Relaxed structures: MgLa6In

In MgLa6In, a fraction x of the In atoms was replaced by Pb. Every composition used one cell of 16 atoms with 2 of these sites, and the atoms and the lattice relaxed.

MgLa6In (P1), relaxed in PBE:
16
Lattice="6.5843 1.8764 -0.0387 0.0008 7.5029 0.0011 0.8861 -1.874 10.9375" pbc="T T T"
La 6.145 3.75 0.782
La 6.145 7.501 0.783
La 2.807 3.751 1.573
La 2.807 7.503 1.573
In 4.684 1.877 3.667
In 4.684 5.628 3.667
La 0.915 1.879 4.052
La 0.915 5.63 4.053
La 3.363 -0.003 6.204
La 3.363 3.748 6.205
La 6.462 1.875 6.916
La 6.463 5.626 6.916
Mg 1.813 1.878 9.09
Mg 1.814 5.63 9.091
La 4.644 0.008 9.484
La 4.644 3.759 9.484

MgLa6Pb (P1), relaxed in PBE:
16
Lattice="6.5709 1.8825 -0.062 0.0025 7.5216 0.0016 0.8451 -1.8779 11.015" pbc="T T T"
La 6.115 3.763 0.758
La 6.117 7.523 0.759
La 2.771 3.763 1.54
La 2.772 7.523 1.541
Pb 4.641 1.882 3.705
Pb 4.642 5.642 3.706
La 0.942 1.881 4.073
La 0.943 5.642 4.074
La 3.337 0 6.272
La 3.338 3.76 6.272
La 6.449 1.885 6.921
La 6.45 5.645 6.921
Mg 1.763 1.884 9.188
Mg 1.764 5.645 9.189
La 4.606 0.006 9.512
La 4.607 3.767 9.513
